Computed properties of HgZn7SeS7 (Pm)

This crystal was derived from HgZn7S8 (Pm; itself made from ZnS by substitution) by replacing 12.5% of the S by Se in an ordered pattern.

VASP relaxed the cell in PBE, with PBE PAW potentials (S, Zn, Se, Hg), a 450 eV cutoff, Gaussian smearing of 0.02 eV. That geometry also served for the hybrid HSE06@PBE (GPAW).

Computing times, on virtual CPUs of a shared server
Method | k-points | One run
PBE (VASP) | 4×7×2 | not given
HSE06@PBE (GPAW) | 2×4×1 | 2.5 min on 4 CPUs
One run is the wall time to compute the 16-atom cell from scratch, at fixed geometry with those k-points, plus any analysis of its bands, orbitals and charges, which differs between methods.

Spin-orbit coupling is left out of the properties listed below, though the crystal holds Hg. The formation energy's elemental references include the S8 molecule.

The crystal is monoclinic (Pm). Its primitive cell in fractional coordinates:
a, b, c = 6.8, 3.911, 12.867 Å; α, β, γ = 90°, 90.01°, 90°
Se 0.1635 0.5 0.1849
S 0.8121 0.5 0.4345
S 0.1662 0.5 0.7024
S 0.831 0.5 0.9369
S 0.6696 0 0.1838
S 0.3547 0 0.4292
S 0.667 0 0.6877
S 0.3377 0 0.9379
Zn 0.1662 0.5 0.9925
Zn 0.8214 0.5 0.2501
Zn 0.8287 0.5 0.7524
Zn 0.6684 0 0.9994
Zn 0.3461 0 0.2474
Zn 0.6667 0 0.5024
Zn 0.3388 0 0.7544
Hg 0.162 0.5 0.504

Band gap (eV): PBE gives 1.23, HSE06@PBE gives 2.25
Formation energy (eV/atom): PBE gives −0.689
Volume per atom (Å³): PBE gives 21.39

In PBE the gap is direct; the valence edge is mainly S p and Se p; the conduction edge is mainly S s and Zn s. Local-orbital revPBE+D3(BJ) in the program CP2K has no result, as it failed a test of convergence.

At 0 K, the machine-learned potential SevenNet-l3i5 finds no imaginary vibration in a supercell of 64 atoms. Its PBE energy of mixing from HgZn7S8 and HgZn7Se8 in the Pm structure is +4 meV/atom.